Relaxed structures: HfV2C2Si

Biaxial strain was applied to HfV2C2Si in the (0001) plane. Positive strain is tensile. Indices refer to the conventional cell of the ordered crystal (P3m1). The atoms and the rest of the lattice relaxed, so that the only stress is the imposed one.

HfV2C2Si (P3m1), -1.2% biaxial strain in the (0001) plane, relaxed in PBE (GPAW):
{"group": "P3m1", "cell": {"a": 3.063, "c": 8.887}, "sites": [["C", "1b", "1/3", "2/3", 0.8786], ["C", "1c", "2/3", "1/3", 0.1472], ["Hf", "1c", "2/3", "1/3", 0.732], ["Si", "1a", 0, 0, 0.4787], ["V", "1a", 0, 0, 0.0087], ["V", "1b", "1/3", "2/3", 0.2549]]}

HfV2C2Si (P3m1), -2.4% biaxial strain in the (0001) plane, relaxed in PBE (GPAW):
{"group": "P3m1", "cell": {"a": 3.026, "c": 8.992}, "sites": [["C", "1b", "1/3", "2/3", 0.8797], ["C", "1c", "2/3", "1/3", 0.1463], ["Hf", "1c", "2/3", "1/3", 0.7315], ["Si", "1a", 0, 0, 0.4792], ["V", "1a", 0, 0, 0.0082], ["V", "1b", "1/3", "2/3", 0.2552]]}

HfV2C2Si (P3m1), -3.6% biaxial strain in the (0001) plane, relaxed in PBE (GPAW):
{"group": "P3m1", "cell": {"a": 2.988, "c": 9.092}, "sites": [["C", "1b", "1/3", "2/3", 0.8807], ["C", "1c", "2/3", "1/3", 0.1455], ["Hf", "1c", "2/3", "1/3", 0.7308], ["Si", "1a", 0, 0, 0.4794], ["V", "1a", 0, 0, 0.0078], ["V", "1b", "1/3", "2/3", 0.2558]]}

HfV2C2Si (P3m1), -3.6% biaxial strain in the (0001) plane, other dimensions held, relaxed in PBE (GPAW):
{"group": "P3m1", "cell": {"a": 2.988, "c": 8.781}, "sites": [["C", "1b", "1/3", "2/3", 0.8791], ["C", "1c", "2/3", "1/3", 0.1471], ["Hf", "1c", "2/3", "1/3", 0.728], ["Si", "1a", 0, 0, 0.4782], ["V", "1a", 0, 0, 0.0086], ["V", "1b", "1/3", "2/3", 0.259]]}
